Relaxed structures: TiHf3C3N

Biaxial strain was applied to TiHf3C3N in the (0001) plane. Positive strain is tensile. The atoms and the rest of the lattice relaxed, so that the only stress is the imposed one.

TiHf3C3N (R3m), -0.5% biaxial strain in the (0001) plane, relaxed in PBEsol (VASP):
{"group": "R3m", "cell": {"a": 3.18, "c": 31.252}, "sites": [["C", "3a", 0, 0, 0.2543], ["C", "3a", 0, 0, 0.5008], ["C", "3a", 0, 0, 0.7475], ["Hf", "3a", 0, 0, 0.1253], ["Hf", "3a", 0, 0, 0.373], ["Hf", "3a", 0, 0, 0.877], ["N", "3a", 0, 0, 0.9979], ["Ti", "3a", 0, 0, 0.6241]]}

TiHf3C3N (R3m), +0.5% biaxial strain in the (0001) plane, relaxed in PBEsol (VASP):
{"group": "R3m", "cell": {"a": 3.212, "c": 31.087}, "sites": [["C", "3a", 0, 0, 0.2526], ["C", "3a", 0, 0, 0.4992], ["C", "3a", 0, 0, 0.7457], ["Hf", "3a", 0, 0, 0.123], ["Hf", "3a", 0, 0, 0.627], ["Hf", "3a", 0, 0, 0.8747], ["N", "3a", 0, 0, 0.0019], ["Ti", "3a", 0, 0, 0.376]]}

TiHf3C3N (R3m), +1% biaxial strain in the (0001) plane, relaxed in PBEsol (VASP):
{"group": "R3m", "cell": {"a": 3.228, "c": 31.006}, "sites": [["C", "3a", 0, 0, 0.2543], ["C", "3a", 0, 0, 0.5008], ["C", "3a", 0, 0, 0.7474], ["Hf", "3a", 0, 0, 0.1254], ["Hf", "3a", 0, 0, 0.373], ["Hf", "3a", 0, 0, 0.877], ["N", "3a", 0, 0, 0.9981], ["Ti", "3a", 0, 0, 0.624]]}

TiHf3C3N (R3m), +1% biaxial strain in the (0001) plane, other dimensions held, relaxed in PBEsol (VASP):
{"group": "R3m", "cell": {"a": 3.228, "c": 31.169}, "sites": [["C", "3a", 0, 0, 0.2543], ["C", "3a", 0, 0, 0.5008], ["C", "3a", 0, 0, 0.7474], ["Hf", "3a", 0, 0, 0.1254], ["Hf", "3a", 0, 0, 0.3731], ["Hf", "3a", 0, 0, 0.877], ["N", "3a", 0, 0, 0.9982], ["Ti", "3a", 0, 0, 0.624]]}
